Relaxed structures: LaSn2Sb

In LaSn2Sb, a fraction x of the Sn atoms was replaced by Si. Every composition used one cell of 8 atoms with 4 of these sites, and the atoms and the lattice relaxed.

LaSn2Sb (P4/mmm), relaxed in r2SCAN (our DFT code):
{"group": "P4/mmm", "cell": {"a": 4.708, "c": 5.049}, "sites": [["La", "1a", 0, 0, 0], ["Sb", "1c", 0.5, 0.5, 0], ["Sn", "2e", 0, 0.5, 0.5]]}

LaSn2Sb (P4/mmm), relaxed in TM (VASP):
{"group": "P4/mmm", "cell": {"a": 4.669, "c": 4.862}, "sites": [["La", "1a", 0, 0, 0], ["Sb", "1c", 0.5, 0.5, 0], ["Sn", "2e", 0, 0.5, 0.5]]}

LaSn2Sb (P4/mmm), relaxed in HSE06 (our DFT code):
{"group": "P4/mmm", "cell": {"a": 4.665, "c": 5.083}, "sites": [["La", "1a", 0, 0, 0], ["Sb", "1c", 0.5, 0.5, 0], ["Sn", "2e", 0, 0.5, 0.5]]}

La2Sn3SiSb2 (Fmmm), relaxed in PBEsol (our DFT code):
{"group": "Fmmm", "cell": {"a": 9.016, "b": 9.519, "c": 9.521}, "sites": [["La", "8d", 0.25, 0, 0.25], ["Sb", "8c", 0, 0.25, 0.25], ["Si", "4b", 0, 0, 0.5], ["Sn", "4a", 0, 0, 0], ["Sn", "8e", 0.25, 0.25, 0]]}

La2Sn3SiSb2 (Fmmm), relaxed in HSE06 (our DFT code):
{"group": "Fmmm", "cell": {"a": 9.156, "b": 9.334, "c": 9.898}, "sites": [["La", "8d", 0.25, 0, 0.25], ["Sb", "8c", 0, 0.25, 0.25], ["Si", "4b", 0, 0, 0.5], ["Sn", "4a", 0, 0, 0], ["Sn", "8e", 0.25, 0.25, 0]]}

LaSnSiSb (Pmmm), relaxed in r2SCAN (our DFT code):
{"group": "Pmmm", "cell": {"a": 4.396, "b": 4.753, "c": 4.888}, "sites": [["La", "1a", 0, 0, 0], ["Sb", "1d", 0.5, 0, 0.5], ["Si", "1f", 0.5, 0.5, 0], ["Sn", "1g", 0, 0.5, 0.5]]}

LaSnSiSb (Pmmm), relaxed in PBEsol (our DFT code):
{"group": "Pmmm", "cell": {"a": 4.369, "b": 4.661, "c": 4.78}, "sites": [["La", "1a", 0, 0, 0], ["Sb", "1d", 0.5, 0, 0.5], ["Si", "1f", 0.5, 0.5, 0], ["Sn", "1g", 0, 0.5, 0.5]]}

LaSnSiSb (Pmmm), relaxed in TM (VASP):
{"group": "Pmmm", "cell": {"a": 4.355, "b": 4.649, "c": 4.782}, "sites": [["La", "1a", 0, 0, 0], ["Sb", "1d", 0.5, 0, 0.5], ["Si", "1f", 0.5, 0.5, 0], ["Sn", "1g", 0, 0.5, 0.5]]}

LaSnSiSb (Pmmm), relaxed in HSE06 (our DFT code):
{"group": "Pmmm", "cell": {"a": 4.409, "b": 4.575, "c": 4.991}, "sites": [["La", "1a", 0, 0, 0], ["Sb", "1d", 0.5, 0, 0.5], ["Si", "1f", 0.5, 0.5, 0], ["Sn", "1g", 0, 0.5, 0.5]]}

La2SnSi3Sb2 (Fmmm), unstable to distortion according to a learned potential, relaxed in PBEsol (our DFT code):
{"group": "Fmmm", "cell": {"a": 8.86, "b": 8.971, "c": 9.279}, "sites": [["La", "8d", 0.25, 0, 0.25], ["Sb", "8e", 0.25, 0.25, 0], ["Si", "4b", 0, 0, 0.5], ["Si", "8c", 0, 0.25, 0.25], ["Sn", "4a", 0, 0, 0]]}

La2SnSi3Sb2 (Fmmm), unstable to distortion according to a learned potential, relaxed in HSE06 (our DFT code):
{"group": "Fmmm", "cell": {"a": 8.771, "b": 8.965, "c": 9.697}, "sites": [["La", "8d", 0.25, 0, 0.25], ["Sb", "8e", 0.25, 0.25, 0], ["Si", "4b", 0, 0, 0.5], ["Si", "8c", 0, 0.25, 0.25], ["Sn", "4a", 0, 0, 0]]}

LaSi2Sb (P4/mmm), relaxed in r2SCAN (our DFT code):
{"group": "P4/mmm", "cell": {"a": 4.632, "c": 4.257}, "sites": [["La", "1a", 0, 0, 0], ["Sb", "1c", 0.5, 0.5, 0], ["Si", "2e", 0, 0.5, 0.5]]}

LaSi2Sb (P4/mmm), relaxed in PBEsol (our DFT code):
{"group": "P4/mmm", "cell": {"a": 4.54, "c": 4.215}, "sites": [["La", "1a", 0, 0, 0], ["Sb", "1c", 0.5, 0.5, 0], ["Si", "2e", 0, 0.5, 0.5]]}

LaSi2Sb (P4/mmm), relaxed in TM (VASP):
{"group": "P4/mmm", "cell": {"a": 4.544, "c": 4.18}, "sites": [["La", "1a", 0, 0, 0], ["Sb", "1c", 0.5, 0.5, 0], ["Si", "2e", 0, 0.5, 0.5]]}

LaSi2Sb (P4/mmm), relaxed in HSE06 (our DFT code):
{"group": "P4/mmm", "cell": {"a": 4.58, "c": 4.26}, "sites": [["La", "1a", 0, 0, 0], ["Sb", "1c", 0.5, 0.5, 0], ["Si", "2e", 0, 0.5, 0.5]]}
